Relaxed structures: MgCd2HgTe4

In MgCd2HgTe4, a fraction x of the Cd atoms was replaced by Zn. Every composition used one cell of 8 atoms with 2 of these sites, and the atoms and the lattice relaxed.

MgCd2HgTe4 (I-4), relaxed in SCAN+rVV10 (VASP):
{"group": "I-4", "cell": {"a": 6.484, "c": 12.922}, "sites": [["Cd", "2b", 0, 0, 0.5], ["Cd", "2d", 0, 0.5, 0.75], ["Hg", "2c", 0, 0.5, 0.25], ["Mg", "2a", 0, 0, 0], ["Te", "8g", 0.2468, 0.7518, 0.1241]]}

MgCd2HgTe4 (I-4), relaxed in HSE06 (VASP):
{"group": "I-4", "cell": {"a": 6.538, "c": 13.074}, "sites": [["Cd", "2b", 0, 0, 0.5], ["Cd", "2d", 0, 0.5, 0.75], ["Hg", "2c", 0, 0.5, 0.25], ["Mg", "2a", 0, 0, 0], ["Te", "8g", 0.2468, 0.2471, 0.8765]]}

MgZnCdHgTe4 (I-4), relaxed in PBEsol (VASP):
{"group": "I-4", "cell": {"a": 6.371, "c": 12.771}, "sites": [["Cd", "2b", 0, 0, 0.5], ["Hg", "2c", 0, 0.5, 0.25], ["Mg", "2a", 0, 0, 0], ["Te", "8g", 0.2353, 0.2611, 0.8711], ["Zn", "2d", 0, 0.5, 0.75]]}

MgZnCdHgTe4 (I-4), relaxed in r2SCAN (GPAW):
{"group": "I-4", "cell": {"a": 6.418, "c": 12.82}, "sites": [["Cd", "2b", 0, 0, 0.5], ["Hg", "2c", 0, 0.5, 0.25], ["Mg", "2a", 0, 0, 0], ["Te", "8g", 0.2337, 0.2614, 0.8715], ["Zn", "2d", 0, 0.5, 0.75]]}

MgZnCdHgTe4 (I-4), relaxed in SCAN+rVV10 (VASP):
{"group": "I-4", "cell": {"a": 6.361, "c": 12.746}, "sites": [["Cd", "2b", 0, 0, 0.5], ["Hg", "2c", 0, 0.5, 0.25], ["Mg", "2a", 0, 0, 0], ["Te", "8g", 0.2353, 0.2594, 0.8707], ["Zn", "2d", 0, 0.5, 0.75]]}

MgZnCdHgTe4 (I-4), relaxed in HSE06 (VASP):
{"group": "I-4", "cell": {"a": 6.426, "c": 12.872}, "sites": [["Cd", "2b", 0, 0, 0.5], ["Hg", "2c", 0, 0.5, 0.25], ["Mg", "2a", 0, 0, 0], ["Te", "8g", 0.2351, 0.2587, 0.8716], ["Zn", "2d", 0, 0.5, 0.75]]}

MgZn2HgTe4 (I-4), relaxed in SCAN+rVV10 (VASP):
{"group": "I-4", "cell": {"a": 6.275, "c": 12.419}, "sites": [["Hg", "2c", 0, 0.5, 0.25], ["Mg", "2a", 0, 0, 0], ["Te", "8g", 0.2283, 0.7478, 0.624], ["Zn", "2b", 0, 0, 0.5], ["Zn", "2d", 0, 0.5, 0.75]]}
